Relaxed structures: ZrRhP

In ZrRhP, one Rh atom in 8 was replaced by Fe or Au. All runs used one cell of 24 atoms, in which the atoms and the lattice relaxed.

Fe substituting for Rh in ZrRhP (Pnma), 1 in 8, relaxed in r2SCAN:
24
Lattice="-6.4911 3.7925 -0.0216 6.4911 3.7925 0.0216 -0.0247 -3.7925 -7.3655" pbc="T T T"
Fe -2.371 0.948 -6.955
Rh 4.162 0.948 -6.92
P -4.741 0.948 -6.497
P 1.685 0.948 -6.464
Zr -0.187 -0.949 -6.032
Zr -0.187 2.845 -6.032
Zr -3.415 2.83 -5.042
Zr 3.076 2.859 -5.021
P -1.582 0.948 -4.695
P 4.935 0.948 -4.564
Rh 0.914 0.948 -4.134
Rh 0.936 4.741 -4.139
Rh -0.961 -0.943 -3.2
Rh -0.961 2.839 -3.2
P -4.953 2.846 -2.805
P 1.538 2.843 -2.784
Zr -3.064 0.948 -2.379
Zr 3.405 0.948 -2.334
Zr 0.151 0.948 -1.315
Zr 0.155 4.741 -1.319
P 4.759 2.779 -0.807
P -1.733 2.909 -0.829
Rh -4.175 2.851 -0.471
Rh 2.317 2.838 -0.45

Fe substituting for Rh in ZrRhP (Pnma), 1 in 8, relaxed in PBEsol:
24
Lattice="-6.4333 3.7667 -0.0183 6.4333 3.7667 0.0183 -0.0209 -3.7667 -7.3223" pbc="T T T"
Fe -2.339 0.942 -6.908
Rh 4.127 0.942 -6.88
P -4.693 0.942 -6.45
P 1.68 0.942 -6.421
Zr -0.184 -0.94 -6.004
Zr -0.184 2.823 -6.004
Zr -3.384 2.813 -5.003
Zr 3.05 2.837 -4.985
P -1.559 0.942 -4.661
P 4.9 0.942 -4.542
Rh 0.906 0.942 -4.106
Rh 0.923 4.708 -4.112
Rh -0.946 -0.936 -3.193
Rh -0.946 2.819 -3.193
P -4.916 2.826 -2.782
P 1.518 2.824 -2.764
Zr -3.039 0.942 -2.366
Zr 3.375 0.942 -2.329
Zr 0.152 0.942 -1.302
Zr 0.154 4.708 -1.306
P 4.713 2.762 -0.816
P -1.72 2.888 -0.835
Rh -4.136 2.831 -0.462
Rh 2.297 2.819 -0.444

Fe substituting for Rh in ZrRhP (Pnma), 1 in 8, relaxed in HSE06:
24
Lattice="-6.4653 3.7781 -0.0294 6.4653 3.7781 0.0294 -0.0337 -3.7781 -7.3109" pbc="T T T"
Fe -2.398 0.945 -6.917
Rh 4.118 0.945 -6.865
P -4.733 0.945 -6.462
P 1.659 0.945 -6.421
Zr -0.189 -0.955 -5.982
Zr -0.189 2.844 -5.982
Zr -3.396 2.812 -5.018
Zr 3.069 2.855 -4.988
P -1.573 0.945 -4.654
P 4.904 0.945 -4.519
Rh 0.906 0.945 -4.104
Rh 0.931 4.723 -4.105
Rh -0.956 -0.944 -3.175
Rh -0.956 2.833 -3.175
P -4.93 2.835 -2.796
P 1.535 2.832 -2.767
Zr -3.061 0.945 -2.361
Zr 3.385 0.945 -2.304
Zr 0.145 0.945 -1.308
Zr 0.143 4.723 -1.311
P 4.743 2.771 -0.791
P -1.722 2.896 -0.82
Rh -4.152 2.837 -0.467
Rh 2.314 2.83 -0.438

Au substituting for Rh in ZrRhP (Pnma), 1 in 8, relaxed in r2SCAN:
24
Lattice="-6.5422 3.812 0.021 6.5422 3.812 -0.021 0.0242 -3.812 -7.449" pbc="T T T"
Au -2.237 0.953 -6.961
Rh 4.221 0.953 -6.991
P -4.887 0.953 -6.491
P 1.707 0.953 -6.542
Zr -0.159 -0.975 -6.101
Zr -0.159 2.881 -6.101
Zr 3.091 2.857 -5.061
Zr -3.451 2.861 -5.04
P 4.969 0.953 -4.66
P -1.518 0.953 -4.518
Rh 0.962 0.953 -4.2
Rh 0.939 4.765 -4.181
Rh -0.917 -0.971 -3.276
Rh -0.917 2.877 -3.276
P -4.962 2.858 -2.794
P 1.581 2.86 -2.815
Zr -3.11 0.953 -2.368
Zr 3.458 0.953 -2.424
Zr 0.213 0.953 -1.36
Zr 0.193 4.765 -1.352
P -1.68 2.797 -0.981
P 4.863 2.921 -1.002
Rh 2.316 2.852 -0.458
Rh -4.227 2.866 -0.437

Au substituting for Rh in ZrRhP (Pnma), 1 in 8, relaxed in PBEsol:
24
Lattice="-6.478 3.7873 0.0184 6.478 3.7873 -0.0184 0.021 -3.7873 -7.403" pbc="T T T"
Rh 4.175 0.947 -6.951
Au -2.226 0.947 -6.925
P -4.836 0.947 -6.452
P 1.699 0.947 -6.496
Zr -0.16 -0.964 -6.07
Zr -0.16 2.858 -6.07
Zr -3.417 2.838 -5.006
Zr 3.061 2.843 -5.024
P 4.926 0.947 -4.633
P -1.497 0.947 -4.498
Rh 0.95 0.947 -4.168
Rh 0.926 4.734 -4.151
Rh -0.907 -0.964 -3.258
Rh -0.907 2.858 -3.258
P -4.922 2.84 -2.775
P 1.556 2.841 -2.793
Zr -3.078 0.947 -2.362
Zr 3.425 0.947 -2.411
Zr 0.208 0.947 -1.344
Zr 0.187 4.734 -1.335
P -1.674 2.777 -0.976
P 4.803 2.903 -0.995
Rh 2.299 2.835 -0.451
Rh -4.179 2.846 -0.433

Au substituting for Rh in ZrRhP (Pnma), 1 in 8, relaxed in HSE06:
24
Lattice="-6.5134 3.7939 0.0217 6.5134 3.7939 -0.0217 0.0249 -3.7939 -7.4081" pbc="T T T"
Au -2.228 0.948 -6.924
Rh 4.193 0.948 -6.949
P -4.867 0.948 -6.458
P 1.688 0.948 -6.509
Zr -0.153 -0.975 -6.063
Zr -0.153 2.872 -6.063
Zr -3.434 2.848 -5.013
Zr 3.079 2.842 -5.035
P 4.943 0.948 -4.633
P -1.516 0.948 -4.499
Rh 0.954 0.948 -4.178
Rh 0.937 4.742 -4.159
Rh -0.911 -0.966 -3.256
Rh -0.911 2.862 -3.256
P -4.933 2.845 -2.779
P 1.58 2.846 -2.8
Zr 3.44 0.948 -2.409
Zr -3.095 0.948 -2.349
Zr 0.208 0.948 -1.358
Zr 0.192 4.742 -1.352
P -1.666 2.783 -0.97
P 4.848 2.908 -0.992
Rh 2.309 2.839 -0.457
Rh -4.204 2.852 -0.435
